Tetragonal Nd2Fe4Cu2P5 from first principles

The starting structure is that of Ca2Cu6P5 (I4/mmm), with Ca replaced by Nd, and the Cu on one of its sites replaced by Fe.

VASP relaxed the atoms and the lattice in PBE, with PBE PAW potentials (P, Fe_pv, Cu, Nd_3), a 520 eV cutoff, Gaussian smearing of 0.1 eV and 7×7×7 k-points along the computed cell's own vectors. The spins are collinear and spin–orbit coupling is left out, so no moment has an orbital part. An atom's moment is the part within a sphere round it, so the atoms' moments needn't add up to the cell's. In a test, a search of spin orders like the one below ended with antiparallel spins for three in four known antiferromagnets, and with parallel ones for seven in eight ferromagnets.

Computing times, on virtual CPUs of a shared Intel Xeon server
Method | k-points | Work | Runs | Total CPU time
PBE (VASP) | 7×7×7 | 1 cell of 13 atoms, relaxed | 8 | 7.2 h
A total includes any relaxation, mostly from another method's geometry, and further runs for band edges, spin states, other properties or references, whose cells and meshes can differ.

The 4f electrons of Nd are frozen in the core, as in Nd³⁺, so no computed moment includes theirs. By Hund's rules the free ion has 3.27 μB, from spin and orbit together, and a crystal's field can lower that. The PBE formation energy is against the pure elements, each relaxed by the same method, and has no fitted corrections. In a test on known compounds, such values lay typically 0.05 eV per atom from measured enthalpies, and over 0.18 in one case of ten. It doesn't show whether the crystal is stable against other compounds.

The crystal is tetragonal, I4/mmm (No. 139), with a = 3.820 Å, c = 26.392 Å. These and the sites are of the conventional cell, and the computed one has 13 atoms.

Element | Site | Position | Spin moment in PBE, without the 4f electrons of Nd (μB)
P | 4e | 0, 0, 0.1955 | 0.00
P | 2b | 0, 0, 1/2 | −0.02
P | 4e | 0, 0, 0.0868 | −0.01
Fe | 8g | 0, 1/2, 0.0481 | 0.21
Cu | 4d | 0, 1/2, 1/4 | 0.00
Nd | 4e | 0, 0, 0.3526 | −0.01

Property | Method and value
Net spin moment of the 13-atom cell, without the 4f electrons of Nd | PBE gives 0.79 μB
Formation energy | PBE gives −0.724 eV/atom
Volume | PBE gives 14.81 Å³ per atom

In PBE the state given has parallel spins, and no gap or one of under 0.1 eV. Its spins started with sizes of 3 μB on Fe. The crystal was first relaxed from a start with parallel spins, and two other patterns of signs were then tried at that geometry. The first state is the one given. The nearest other had antiparallel spins that cancel, and lay within 1 meV per atom of Fe of it, above or below. So small a difference leaves the true order open. The relaxation kept the symmetry of the atoms and their starting spins. Any distortions of under 0.02 Å were then averaged out.